Relaxed structures from a DFT study of As on O's site in MgO (Fm-3m)

They can include metastable forms and reference structures, such as a clean host or a free molecule. Learned potentials proposed many of the starting structures, and made any amorphous part.

A periodic cell (AsMg80O79, charge +3), relaxed in r2SCAN:
160
Lattice="-4.204 8.408 8.408 -8.408 8.408 -4.204 -4.204 -8.408 8.408" pbc="T T T"
Mg -8.42 6.199 -2.1
O -6.295 6.238 -2.1
O -8.414 8.189 -2.105
Mg -2.297 2.211 -0.209
O -4.252 2.108 -0.025
Mg -8.403 4.182 0.006
O -6.314 4.192 0.008
Mg -4.244 4.223 0.001
Mg -10.506 6.258 0.031
O -8.403 6.273 0.015
Mg -6.309 6.262 0.015
Mg -8.403 8.329 -0.007
O -10.491 8.41 -0.006
Mg -0.752 1.336 1.344
O -10.494 2.093 2.049
Mg -6.326 0.007 2.124
O -4.255 -0.028 2.115
Mg -8.395 2.103 2.086
O -6.327 2.102 2.122
Mg -4.268 2.098 2.1
O -2.264 2.104 2.104
Mg -10.5 4.208 2.076
O -8.417 4.192 2.124
Mg -6.317 4.202 2.11
O -4.222 4.206 2.096
O -10.499 6.297 2.114
Mg -8.403 6.293 2.111
O -6.311 6.31 2.094
Mg -10.497 8.41 2.097
O -8.393 8.426 2.07
Mg -6.303 8.388 2.123
O -10.471 10.508 2.058
Mg -10.506 12.599 2.103
Mg -2.3 -0.216 2.214
Mg -8.396 10.516 2.177
Mg -10.522 2.097 4.018
Mg -6.309 -2.085 4.222
O -4.198 -2.094 4.212
O -10.526 0.028 4.243
Mg -8.416 0.009 4.226
O -6.328 0.012 4.232
Mg -4.242 -0.002 4.237
Mg -6.299 2.104 4.211
O -4.216 2.093 4.206
Mg -2.152 2.106 4.18
Mg -8.396 4.203 4.208
O -6.313 4.2 4.215
Mg -4.211 4.192 4.191
O -12.591 6.279 4.232
Mg -10.499 6.34 4.193
O -8.406 6.305 4.217
Mg -6.301 6.3 4.194
O -4.194 6.284 4.181
Mg -12.599 8.413 4.198
O -10.493 8.414 4.195
Mg -8.4 8.408 4.199
O -6.302 8.397 4.196
O -12.597 10.5 4.188
Mg -10.511 10.502 4.193
O -8.409 10.507 4.203
Mg -12.598 12.575 4.192
O -10.497 12.586 4.195
O -12.592 14.644 4.168
O -8.468 2.107 4.267
O -10.519 4.158 4.283
Mg -4.188 6.249 6.247
O -8.396 -4.212 6.313
Mg -6.299 -4.173 6.269
O -4.191 -4.193 6.289
Mg -8.395 -2.127 6.315
O -6.306 -2.093 6.318
Mg -4.194 -2.097 6.308
Mg -10.525 -0.201 6.309
O -8.468 0.046 6.321
Mg -6.289 -0.008 6.321
O -4.189 -0.007 6.31
Mg -8.261 2.114 6.328
O -6.276 2.098 6.313
Mg -4.191 2.095 6.3
O -8.378 4.204 6.331
Mg -6.272 4.209 6.31
O -4.186 4.186 6.284
O -6.283 6.322 6.321
Mg -12.591 6.393 6.316
O -10.477 6.391 6.32
Mg -8.346 6.372 6.314
O -12.603 8.421 6.298
Mg -10.497 8.442 6.306
O -8.37 8.427 6.324
Mg -6.286 8.414 6.266
Mg -12.603 10.503 6.3
O -10.511 10.506 6.294
Mg -8.447 10.513 6.259
O -12.61 12.581 6.302
Mg -10.508 12.58 6.306
O -12.462 4.213 6.417
Mg -10.329 4.469 6.356
As -11.806 2.494 6.696
O -4.207 -6.315 8.198
Mg -4.099 8.191 8.194
Mg -4.194 -4.21 8.342
O -6.286 -4.21 8.417
O -8.414 -2.099 8.406
Mg -6.294 -2.104 8.414
Mg -8.395 -0.01 8.409
O -6.301 -0.006 8.404
O -10.524 0.066 8.364
O -8.383 2.115 8.403
Mg -6.269 2.096 8.421
O -12.466 2.215 8.412
O -14.671 4.192 8.392
Mg -8.357 4.234 8.444
O -6.29 4.194 8.406
O -12.597 6.341 8.417
O -8.372 6.338 8.417
Mg -6.285 6.271 8.415
Mg -12.602 8.426 8.405
O -10.509 8.424 8.421
Mg -8.429 8.425 8.418
Mg -14.693 10.504 8.39
O -12.606 10.505 8.405
Mg -10.527 10.511 8.404
O -14.707 12.599 8.41
Mg -12.602 4.347 8.547
O -10.462 4.277 8.475
Mg -10.488 6.37 8.454
O -6.192 8.507 8.512
Mg -10.333 2.145 8.663
Mg -14.684 8.393 10.439
Mg -6.358 -4.223 10.514
Mg -8.408 -2.109 10.504
O -6.269 -2.136 10.505
O -8.407 -0.004 10.493
Mg -6.295 -0.003 10.499
O -6.296 2.092 10.506
O -12.6 4.213 10.541
O -8.404 4.191 10.523
Mg -6.299 4.175 10.519
O -6.333 6.239 10.517
O -14.701 6.304 10.508
Mg -12.607 6.339 10.548
O -10.519 6.323 10.537
Mg -8.447 6.265 10.53
O -12.621 8.421 10.53
O -10.492 2.108 10.579
Mg -8.355 2.097 10.561
Mg -10.496 4.242 10.568
Mg -6.303 -2.099 12.596
Mg -8.399 -0.02 12.581
O -6.296 -0.012 12.585
Mg -10.506 2.104 12.614
O -8.396 2.094 12.602
Mg -12.605 4.205 12.627
O -10.504 4.221 12.621
Mg -8.397 4.208 12.614
Mg -14.686 6.231 12.602
O -12.619 6.317 12.634
O -8.387 -0.041 14.648
Mg -8.411 2.098 14.621
O -10.528 2.107 14.655

A periodic cell (AsMg80O79, atomic moments summing to 0.7 μB), relaxed in r2SCAN:
160
Lattice="-4.204 8.408 8.408 -8.408 8.408 -4.204 -4.204 -8.408 8.408" pbc="T T T"
O -6.312 6.233 -2.107
Mg -8.45 6.266 -2.103
O -8.494 8.322 -2.103
O -4.204 2.102 -0.012
Mg -2.122 2.101 -0.027
Mg -8.408 4.202 -0.003
O -6.304 4.196 0
Mg -4.205 4.203 -0.002
O -8.412 6.293 0.002
Mg -6.309 6.281 0.022
Mg -8.415 8.405 0
O -10.498 2.097 2.032
Mg -6.303 0.003 2.108
O -4.211 -0.006 2.103
Mg -2.14 -0.042 2.1
Mg -8.363 2.102 2.064
O -6.278 2.103 2.078
Mg -4.211 2.102 2.092
O -2.17 2.096 2.101
Mg -10.504 4.227 2.079
O -8.402 4.207 2.089
Mg -6.302 4.206 2.103
O -4.207 4.21 2.097
O -10.51 6.316 2.092
Mg -8.408 6.306 2.101
O -6.307 6.297 2.11
Mg -10.514 8.407 2.1
O -8.414 8.406 2.113
Mg -6.312 8.386 2.124
O -10.538 10.509 2.125
Mg -8.454 10.511 2.139
Mg -10.513 12.61 2.094
Mg -10.463 2.059 3.972
O -10.508 -0.085 4.118
O -8.319 2.102 4.119
Mg -6.305 -2.096 4.214
O -4.205 -2.106 4.209
Mg -2.106 -2.102 4.203
Mg -8.406 -0.002 4.201
O -6.293 0 4.209
Mg -4.206 -0.008 4.207
O -2.121 -0.005 4.207
Mg -6.268 2.104 4.168
O -4.204 2.102 4.203
Mg -2.141 2.1 4.239
Mg -12.595 4.19 4.219
O -10.5 4.245 4.165
Mg -8.402 4.207 4.202
O -6.287 4.21 4.2
Mg -4.202 4.212 4.199
O -2.115 4.204 4.198
O -12.61 6.313 4.206
Mg -10.508 6.332 4.181
O -8.405 6.32 4.2
Mg -6.303 6.306 4.203
O -4.203 6.31 4.197
O -10.512 8.416 4.203
Mg -8.409 8.41 4.205
O -6.307 8.407 4.207
O -12.613 10.51 4.215
Mg -10.521 10.51 4.211
O -8.419 10.511 4.212
O -10.513 12.602 4.201
Mg -6.297 -4.205 6.31
O -4.197 -4.208 6.302
Mg -8.385 -2.128 6.306
O -6.293 -2.114 6.311
Mg -4.2 -2.109 6.311
Mg -10.553 -0.234 6.264
O -8.369 -0.041 6.299
Mg -6.282 -0.024 6.309
O -4.201 -0.005 6.31
Mg -12.844 2.06 6.346
As -10.508 2.103 6.307
Mg -8.178 2.144 6.265
O -6.239 2.108 6.306
Mg -4.197 2.103 6.315
O -12.652 4.245 6.311
Mg -6.268 4.247 6.307
O -4.197 4.21 6.304
O -8.322 4.291 6.305
Mg -10.468 4.438 6.346
Mg -12.635 6.332 6.305
Mg -8.366 6.346 6.306
O -6.28 6.332 6.305
Mg -4.197 6.313 6.301
O -10.504 6.379 6.31
O -12.616 8.417 6.304
Mg -10.509 8.427 6.305
O -8.402 8.419 6.304
Mg -6.296 8.413 6.304
Mg -12.612 10.51 6.31
O -10.51 10.51 6.305
Mg -8.409 10.511 6.301
O -12.618 12.601 6.307
Mg -10.512 12.594 6.305
O -8.405 12.604 6.307
O -4.239 -6.313 8.368
O -6.31 -4.206 8.407
O -8.411 -2.108 8.404
Mg -6.306 -2.102 8.407
O -10.521 -0.041 8.446
Mg -8.426 0.014 8.391
O -6.302 0.002 8.408
Mg -4.204 0.001 8.409
O -8.373 2.11 8.447
Mg -6.286 2.104 8.434
Mg -12.615 4.206 8.41
Mg -8.409 4.209 8.409
O -6.296 4.204 8.412
Mg -4.205 4.201 8.408
O -12.615 6.319 8.406
Mg -10.51 6.345 8.448
O -8.405 6.323 8.411
Mg -6.306 6.306 8.407
O -4.208 6.29 8.403
Mg -12.611 8.409 8.401
O -10.507 8.418 8.41
Mg -8.408 8.411 8.407
O -6.316 8.408 8.402
Mg -4.203 8.404 8.406
O -12.602 10.51 8.399
Mg -10.5 10.51 8.4
O -12.701 2.102 8.492
O -10.512 4.29 8.493
Mg -10.558 2.146 8.639
Mg -6.33 -4.18 10.506
Mg -8.413 -2.094 10.504
O -6.319 -2.089 10.504
O -8.415 0.004 10.512
Mg -6.315 0.001 10.504
Mg -8.393 2.103 10.533
O -6.3 2.101 10.521
O -12.62 4.207 10.526
Mg -10.515 4.245 10.549
O -8.412 4.202 10.524
Mg -6.317 4.2 10.511
O -14.713 6.283 10.482
Mg -12.612 6.306 10.509
O -10.512 6.33 10.536
Mg -8.415 6.3 10.514
O -6.333 6.28 10.51
Mg -14.71 8.368 10.469
O -12.605 8.405 10.492
O -10.523 2.107 10.579
Mg -6.308 -2.108 12.601
Mg -8.41 -0.002 12.607
O -6.306 -0.005 12.599
Mg -10.516 2.104 12.624
O -8.408 2.102 12.611
Mg -6.301 2.101 12.598
Mg -12.613 4.203 12.618
O -10.51 4.209 12.624
Mg -8.407 4.206 12.616
O -6.305 4.205 12.608
Mg -14.715 6.268 12.571
O -12.609 6.294 12.613
O -8.404 0.003 14.699
O -10.516 2.103 14.701
Mg -8.423 2.101 14.69

A periodic cell (AsMg80O79, charge +2, atomic moments summing to 2.2 μB), relaxed in r2SCAN:
160
Lattice="-4.204 8.408 8.408 -8.408 8.408 -4.204 -4.204 -8.408 8.408" pbc="T T T"
O -6.306 6.208 -2.102
Mg -8.44 6.254 -2.104
O -8.409 8.406 -2.102
O -4.218 2.102 -0.003
Mg -2.152 2.102 -0.03
Mg -8.41 4.198 -0.011
O -6.312 4.191 0.008
Mg -4.215 4.198 0.002
O -8.402 6.305 -0.008
Mg -6.308 6.254 0.032
Mg -8.412 8.4 0.005
O -10.507 2.102 2.008
Mg -6.31 0.001 2.106
O -4.221 -0.008 2.104
Mg -2.153 -0.032 2.099
Mg -8.378 2.102 2.052
O -6.31 2.102 2.104
Mg -4.232 2.102 2.097
O -2.197 2.102 2.099
Mg -10.508 4.236 2.051
O -8.416 4.199 2.1
Mg -6.31 4.203 2.107
O -4.221 4.212 2.104
O -10.504 6.31 2.095
Mg -8.408 6.306 2.102
O -6.312 6.302 2.108
Mg -10.506 8.41 2.097
O -8.4 8.413 2.103
O -10.506 10.51 2.099
Mg -10.506 12.611 2.097
Mg -6.309 8.376 2.153
Mg -8.439 10.51 2.152
Mg -10.508 2.101 3.903
Mg -6.304 -2.099 4.211
O -4.204 -2.102 4.204
Mg -2.104 -2.099 4.197
O -10.51 -0.002 4.204
Mg -8.404 -0.008 4.198
O -6.31 0.005 4.214
Mg -4.204 -0.005 4.204
O -2.098 0.005 4.194
O -12.61 2.102 4.205
O -8.409 2.102 4.206
Mg -6.262 2.102 4.178
O -4.204 2.102 4.204
Mg -2.146 2.102 4.23
O -10.51 4.207 4.204
Mg -8.404 4.212 4.198
O -6.31 4.199 4.214
Mg -4.204 4.209 4.204
O -12.605 6.307 4.209
O -8.414 6.307 4.212
Mg -6.304 6.304 4.211
O -4.204 6.306 4.204
Mg -10.508 6.359 4.172
Mg -12.602 8.415 4.201
O -10.504 8.422 4.196
Mg -8.406 8.415 4.214
O -6.305 8.4 4.221
O -12.598 10.51 4.206
Mg -10.51 10.51 4.209
O -8.411 10.51 4.218
Mg -12.602 12.606 4.201
O -10.504 12.599 4.196
O -12.604 14.713 4.209
Mg -6.301 -4.205 6.31
O -4.194 -4.209 6.31
Mg -8.377 -2.154 6.308
O -6.299 -2.106 6.312
Mg -4.197 -2.104 6.303
Mg -10.51 -0.303 6.306
O -8.408 -0.002 6.305
Mg -6.255 -0.032 6.308
O -4.187 -0.008 6.304
Mg -12.914 2.102 6.304
As -10.51 2.102 6.307
Mg -8.107 2.102 6.308
O -6.212 2.102 6.309
Mg -4.176 2.102 6.311
O -12.613 4.206 6.306
O -8.408 4.206 6.305
Mg -6.255 4.237 6.308
O -4.187 4.212 6.304
Mg -10.51 4.508 6.305
O -6.3 6.31 6.312
Mg -4.197 6.308 6.304
Mg -12.644 6.358 6.304
O -10.51 6.404 6.306
Mg -8.377 6.358 6.308
O -12.62 8.421 6.299
Mg -10.51 8.443 6.306
O -8.4 8.421 6.312
Mg -6.301 8.409 6.31
Mg -12.607 10.51 6.305
O -10.51 10.51 6.306
Mg -8.414 10.51 6.306
O -12.62 12.599 6.299
Mg -10.51 12.578 6.306
O -8.4 12.599 6.312
O -6.307 -4.209 8.416
Mg -4.21 -4.196 8.404
O -8.416 -2.103 8.402
Mg -6.306 -2.102 8.408
O -10.509 -0.002 8.408
Mg -8.402 -0.008 8.412
O -6.305 0.005 8.4
O -12.611 2.102 8.406
O -8.41 2.102 8.407
Mg -6.256 2.102 8.438
Mg -12.616 4.212 8.414
O -10.51 4.206 8.408
Mg -8.402 4.212 8.412
O -6.305 4.199 8.399
O -12.607 6.307 8.4
O -8.416 6.307 8.402
Mg -6.306 6.306 8.408
Mg -10.512 6.357 8.439
Mg -12.614 8.414 8.397
O -10.516 8.421 8.416
Mg -8.419 8.414 8.41
O -6.307 8.413 8.416
Mg -4.21 8.4 8.404
O -12.609 10.51 8.394
Mg -10.51 10.51 8.402
Mg -10.512 2.103 8.71
Mg -6.357 -4.171 10.507
Mg -8.416 -2.099 10.512
O -6.313 -2.098 10.503
O -8.418 0.005 10.506
Mg -6.311 0.001 10.506
O -6.309 2.102 10.505
O -12.604 4.199 10.511
O -8.418 4.199 10.506
Mg -6.311 4.203 10.505
O -14.708 6.302 10.503
Mg -12.612 6.306 10.51
O -10.517 6.31 10.516
Mg -8.415 6.304 10.512
O -6.313 6.302 10.503
Mg -14.712 8.376 10.459
O -12.62 8.413 10.508
O -10.513 2.102 10.605
Mg -8.382 2.102 10.554
Mg -10.513 4.237 10.561
O -6.302 -4.209 12.602
Mg -6.308 -2.104 12.605
Mg -8.408 -0.005 12.612
O -6.308 -0.008 12.595
Mg -10.515 2.102 12.64
O -8.408 2.102 12.612
Mg -6.301 2.102 12.584
Mg -12.61 4.198 12.622
O -10.509 4.212 12.629
Mg -8.408 4.209 12.612
O -6.308 4.212 12.595
Mg -14.712 6.254 12.58
O -12.617 6.305 12.62
O -8.398 0.005 14.718
O -10.507 2.102 14.718
Mg -8.434 2.102 14.67

A periodic cell (AsMg80O79, charge +5), relaxed in r2SCAN:
160
Lattice="-4.204 8.408 8.408 -8.408 8.408 -4.204 -4.204 -8.408 8.408" pbc="T T T"
Mg -8.429 6.251 -2.106
O -6.309 6.258 -2.094
O -8.378 8.369 -2.097
Mg -2.245 2.131 -0.096
O -4.247 2.123 0.001
Mg -8.417 4.203 -0.003
O -6.322 4.21 0.012
Mg -4.245 4.216 0.001
O -8.416 6.296 -0.002
Mg -6.311 6.256 0.021
Mg -8.42 8.306 0.001
O -10.49 8.451 -0.032
O -10.474 10.533 2.047
Mg -2.256 -0.11 2.12
Mg -6.336 0.024 2.119
O -4.262 -0.018 2.105
O -10.51 2.11 2.065
Mg -8.404 2.11 2.075
O -6.343 2.113 2.127
Mg -4.296 2.105 2.097
O -2.262 2.116 2.114
Mg -10.504 4.228 2.057
O -8.422 4.208 2.108
Mg -6.32 4.209 2.099
O -4.249 4.22 2.108
O -10.513 6.331 2.088
Mg -8.423 6.296 2.1
O -6.333 6.304 2.123
Mg -10.513 8.444 2.073
O -8.396 8.45 2.075
Mg -10.561 12.618 2.142
Mg -6.331 8.315 2.23
Mg -8.427 10.517 2.245
Mg -10.498 2.095 4.017
Mg -8.341 4.197 4.14
Mg -10.528 6.447 4.108
Mg -6.318 -2.085 4.236
O -4.22 -2.092 4.197
Mg -2.119 -2.114 4.203
Mg -8.419 0.011 4.224
O -6.336 0.003 4.219
Mg -4.248 -0.003 4.213
O -12.576 2.106 4.183
Mg -6.299 2.101 4.207
O -4.247 2.106 4.206
Mg -2.255 2.107 4.202
O -10.514 4.179 4.202
O -6.315 4.208 4.218
Mg -4.246 4.22 4.209
O -2.121 4.195 4.181
O -12.588 6.286 4.245
O -8.449 6.304 4.244
Mg -6.307 6.298 4.233
O -4.214 6.318 4.198
Mg -8.422 8.437 4.237
O -6.325 8.399 4.243
O -10.51 8.458 4.181
Mg -10.53 10.534 4.218
O -8.421 10.527 4.241
Mg -12.613 12.612 4.212
O -10.511 12.613 4.199
O -12.605 14.709 4.203
O -10.523 0.049 4.26
O -8.467 2.119 4.271
Mg -13.116 1.737 5.955
Mg -10.165 4.696 5.998
O -8.403 -4.197 6.329
Mg -6.31 -4.182 6.313
O -4.195 -4.193 6.309
Mg -8.399 -2.132 6.317
O -6.309 -2.087 6.331
Mg -4.212 -2.088 6.293
Mg -10.501 -0.201 6.301
Mg -6.275 -0.009 6.313
O -4.193 0.003 6.304
O -8.462 0.051 6.331
Mg -8.213 2.093 6.306
O -6.265 2.103 6.318
Mg -4.21 2.108 6.311
O -8.374 4.18 6.317
Mg -6.262 4.222 6.311
O -4.203 4.211 6.301
O -6.296 6.326 6.332
Mg -4.202 6.301 6.298
Mg -8.306 6.45 6.331
Mg -12.627 6.467 6.303
O -10.53 6.467 6.323
Mg -6.289 8.435 6.319
O -12.626 8.46 6.305
Mg -10.518 8.503 6.304
O -8.398 8.454 6.333
Mg -12.619 10.538 6.311
O -10.525 10.537 6.307
Mg -8.444 10.538 6.307
O -12.626 12.615 6.305
Mg -10.524 12.604 6.315
O -12.486 4.043 6.375
As -11.342 2.895 7.073
O -12.458 2.179 8.242
O -10.594 4.036 8.198
Mg -4.203 -4.193 8.321
Mg -4.184 8.326 8.333
O -8.405 -2.107 8.419
Mg -6.29 -2.111 8.418
Mg -8.336 -0.073 8.402
O -10.522 -0.021 8.38
O -6.297 -0.003 8.412
Mg -4.206 0.043 8.402
O -8.389 2.108 8.379
Mg -6.258 2.103 8.43
O -4.198 2.117 8.397
Mg -8.312 4.212 8.414
O -6.299 4.206 8.407
O -12.604 6.33 8.386
O -8.458 6.287 8.391
Mg -6.293 6.303 8.42
Mg -10.525 6.469 8.422
Mg -8.442 8.449 8.422
Mg -12.633 8.466 8.415
O -10.534 8.46 8.421
Mg -14.701 10.524 8.414
O -12.624 10.528 8.412
Mg -10.537 10.539 8.41
O -6.274 -4.219 8.454
O -6.294 8.446 8.456
Mg -12.812 4.408 8.598
Mg -10.189 1.782 8.874
Mg -6.453 -4.188 10.508
Mg -8.434 -2.097 10.515
O -6.279 -2.124 10.519
O -8.446 0.032 10.494
Mg -6.31 0.029 10.512
O -6.312 2.119 10.513
O -12.601 4.194 10.52
O -8.471 4.186 10.476
Mg -6.3 4.21 10.519
O -14.705 6.309 10.504
O -10.546 6.27 10.477
Mg -8.458 6.284 10.511
O -6.34 6.292 10.506
Mg -14.711 8.406 10.479
O -12.63 8.423 10.527
O -10.536 2.121 10.649
Mg -8.32 2.122 10.636
Mg -12.624 6.359 10.562
Mg -10.526 4.218 10.668
Mg -6.358 -2.05 12.607
Mg -8.418 0.008 12.629
O -6.319 0.007 12.6
O -8.41 2.114 12.64
Mg -8.413 4.223 12.64
O -6.327 4.216 12.603
Mg -14.713 6.272 12.611
O -12.623 6.321 12.631
Mg -10.516 2.106 12.685
Mg -12.632 4.22 12.663
O -10.523 4.223 12.659
O -8.396 0.002 14.716
O -10.511 2.119 14.727
Mg -8.414 2.106 14.684

A periodic cell (AsMg80O79, charge +4, atomic moments summing to 0.7 μB), relaxed in r2SCAN:
160
Lattice="-4.204 8.408 8.408 -8.408 8.408 -4.204 -4.204 -8.408 8.408" pbc="T T T"
Mg -8.415 6.215 -2.095
O -6.296 6.246 -2.099
O -8.366 8.261 -2.08
Mg -2.332 2.24 -0.207
O -4.265 2.116 -0.013
Mg -8.408 4.19 0.004
O -6.321 4.197 0.012
Mg -4.259 4.239 0.001
Mg -10.514 6.257 0.036
O -8.408 6.285 0.012
Mg -6.312 6.26 0.019
Mg -8.411 8.318 0.01
O -10.498 8.414 -0.004
Mg -0.81 1.296 1.306
Mg -6.335 0.013 2.118
O -4.27 -0.024 2.114
O -10.498 2.102 2.055
Mg -8.395 2.107 2.082
O -6.333 2.109 2.125
Mg -4.279 2.106 2.104
O -2.244 2.125 2.122
Mg -10.502 4.214 2.072
O -8.424 4.197 2.126
Mg -6.323 4.21 2.112
O -4.231 4.211 2.099
O -10.504 6.3 2.117
Mg -8.408 6.295 2.116
O -6.318 6.32 2.097
Mg -10.503 8.415 2.102
O -8.395 8.434 2.073
Mg -6.306 8.387 2.142
O -10.475 10.513 2.061
Mg -10.52 12.605 2.113
Mg -2.337 -0.219 2.237
Mg -8.411 10.513 2.208
Mg -10.494 2.101 4.013
Mg -6.314 -2.088 4.219
O -4.205 -2.096 4.207
O -10.515 0.035 4.245
Mg -8.411 0.008 4.224
O -6.332 0.008 4.227
Mg -4.258 -0.004 4.244
Mg -6.296 2.107 4.208
O -4.221 2.096 4.205
Mg -2.183 2.109 4.196
Mg -8.387 4.208 4.204
O -6.314 4.209 4.22
Mg -4.221 4.202 4.196
O -12.594 6.281 4.239
O -8.413 6.31 4.226
Mg -6.304 6.307 4.2
O -4.201 6.295 4.188
Mg -10.504 6.36 4.187
Mg -12.603 8.423 4.2
O -10.497 8.422 4.198
Mg -8.404 8.414 4.21
O -6.306 8.404 4.208
O -12.599 10.507 4.191
Mg -10.52 10.509 4.204
O -8.413 10.511 4.218
Mg -12.598 12.582 4.2
O -10.496 12.593 4.198
O -12.594 14.658 4.185
O -8.463 2.11 4.272
O -10.521 4.162 4.301
O -8.399 -4.208 6.319
Mg -6.304 -4.167 6.271
O -4.194 -4.192 6.298
Mg -8.391 -2.129 6.316
O -6.305 -2.094 6.319
Mg -4.197 -2.092 6.308
Mg -10.498 -0.204 6.309
Mg -6.284 -0.013 6.321
O -4.19 -0.004 6.312
O -8.462 0.051 6.322
Mg -8.224 2.107 6.32
O -6.263 2.096 6.314
Mg -4.194 2.101 6.306
O -8.384 4.192 6.327
Mg -6.268 4.212 6.313
O -4.19 4.197 6.289
Mg -10.313 4.501 6.306
O -6.284 6.328 6.332
Mg -4.189 6.257 6.252
Mg -12.609 6.424 6.311
O -10.494 6.4 6.321
Mg -8.341 6.385 6.317
O -12.609 8.433 6.301
O -8.372 8.434 6.336
Mg -6.286 8.421 6.274
Mg -10.505 8.455 6.307
Mg -12.608 10.512 6.304
O -10.515 10.515 6.301
Mg -8.457 10.519 6.266
O -12.615 12.591 6.304
Mg -10.515 12.587 6.31
O -12.507 4.172 6.407
As -11.852 2.537 6.732
O -4.16 -6.287 8.275
Mg -4.199 -4.189 8.331
O -6.289 -4.202 8.424
O -8.419 -2.089 8.409
Mg -6.3 -2.097 8.415
Mg -8.387 -0.011 8.412
O -6.303 -0.002 8.405
O -10.528 0.08 8.364
O -8.39 2.114 8.387
Mg -6.264 2.099 8.426
O -12.507 2.208 8.368
O -14.681 4.197 8.396
O -10.505 4.18 8.381
Mg -8.352 4.222 8.431
O -6.292 4.197 8.407
O -12.602 6.339 8.405
O -8.395 6.33 8.414
Mg -6.29 6.271 8.419
Mg -10.504 6.376 8.438
Mg -12.609 8.438 8.405
O -10.518 8.424 8.419
Mg -8.448 8.431 8.421
Mg -14.699 10.51 8.394
O -12.615 10.515 8.408
Mg -10.538 10.517 8.408
O -6.184 8.522 8.531
Mg -12.644 4.368 8.565
Mg -10.317 2.091 8.694
Mg -14.68 8.399 10.435
Mg -6.391 -4.202 10.517
Mg -8.419 -2.099 10.509
O -6.276 -2.129 10.507
O -8.414 0.005 10.496
Mg -6.301 0.009 10.501
O -6.302 2.101 10.508
O -12.603 4.202 10.536
O -8.426 4.188 10.507
Mg -6.3 4.181 10.518
O -14.701 6.31 10.509
Mg -12.611 6.342 10.549
O -10.526 6.302 10.51
Mg -8.458 6.258 10.524
O -6.329 6.252 10.517
O -12.623 8.42 10.528
O -10.51 2.112 10.587
Mg -8.35 2.099 10.573
Mg -10.509 4.228 10.577
Mg -16.683 8.187 12.394
Mg -6.318 -2.087 12.598
Mg -8.403 -0.01 12.588
O -6.3 -0.005 12.586
Mg -10.509 2.107 12.629
O -8.404 2.1 12.609
Mg -12.607 4.206 12.634
O -10.505 4.221 12.625
Mg -8.401 4.207 12.618
O -6.306 4.197 12.613
Mg -14.683 6.231 12.604
O -12.619 6.316 12.631
Mg -8.406 2.109 14.639
O -8.387 -0.02 14.661
O -10.517 2.111 14.676

A periodic cell (AsMg39O38, charge +5), relaxed in HSE06:
78
Lattice="-6.306 4.204 6.306 -6.306 -6.306 4.204 6.306 4.204 6.306" pbc="T T T"
O -2.086 -2.124 2.122
Mg -2.209 -0.102 2.144
O 0.018 -0.028 2.103
Mg -4.187 -4.23 4.037
O 0.167 2.186 4.035
Mg -4.231 0.102 4.14
O -4.187 -2.155 4.21
Mg -2.014 -2.148 4.155
Mg 0.018 -0.083 4.193
O -2.088 0.015 4.214
O -4.225 2.132 4.213
Mg -2.216 2.118 4.201
Mg 2.449 1.79 4.642
Mg -6.797 -4.555 5.94
Mg -3.83 -1.65 6.004
O -2.034 -2.136 6.287
Mg -6.303 0.108 6.293
O -4.199 0.126 6.291
Mg -1.981 0.129 6.289
O 0.038 0.052 6.259
O -6.289 2.123 6.31
Mg -4.188 2.144 6.295
O -2.046 2.15 6.272
O 0.021 4.193 6.319
O -6.179 -2.294 6.375
Mg 0.026 2.126 6.418
O 2.123 2.116 6.421
Mg -2.132 4.214 6.354
Mg 2.101 4.204 6.429
As -5.05 -3.413 7.08
O -4.277 -2.293 8.172
O -2.134 -0.042 8.346
O -8.43 -2.109 8.39
Mg -1.997 -2.117 8.381
Mg -8.432 0.015 8.384
O -6.301 -0.003 8.376
Mg -0.003 -0.017 8.376
Mg -4.217 0.1 8.369
Mg -6.291 2.087 8.412
O -4.18 2.087 8.408
Mg -2.087 2.096 8.405
O -0.01 2.087 8.425
Mg 2.1 2.081 8.437
Mg -4.19 4.038 8.416
O -2.132 4.238 8.432
Mg 0.008 4.186 8.43
O 2.079 4.181 8.438
Mg -6.512 -1.919 8.604
O -4.228 -0.057 10.434
Mg -2.22 -0.012 10.375
Mg 0.013 2.067 10.441
O -2.116 -2.098 10.496
O -8.431 -0.015 10.548
Mg -6.279 0.017 10.527
O 0.019 -0.025 10.463
O -6.278 2.082 10.496
Mg -4.198 2.069 10.511
O -2.071 2.051 10.53
Mg -2.021 4.115 10.505
O -4.185 4.183 10.486
O 0.024 4.152 10.547
O -2.052 6.3 10.488
Mg 0.032 6.304 10.508
O -10.51 -2.055 10.57
Mg 0.033 8.348 12.533
Mg -8.21 -0.02 12.606
O -6.259 -0.023 12.61
Mg -4.248 0.002 12.6
O -2.249 -0.017 12.615
Mg -6.267 2.102 12.597
O -4.222 2.09 12.591
Mg -2.214 2.085 12.601
O -2.083 4.184 12.594
Mg -4.213 4.115 12.688
Mg -2.003 6.325 12.711
O -6.285 2.102 14.69
Mg -4.219 2.089 14.7
O -4.202 4.185 14.69
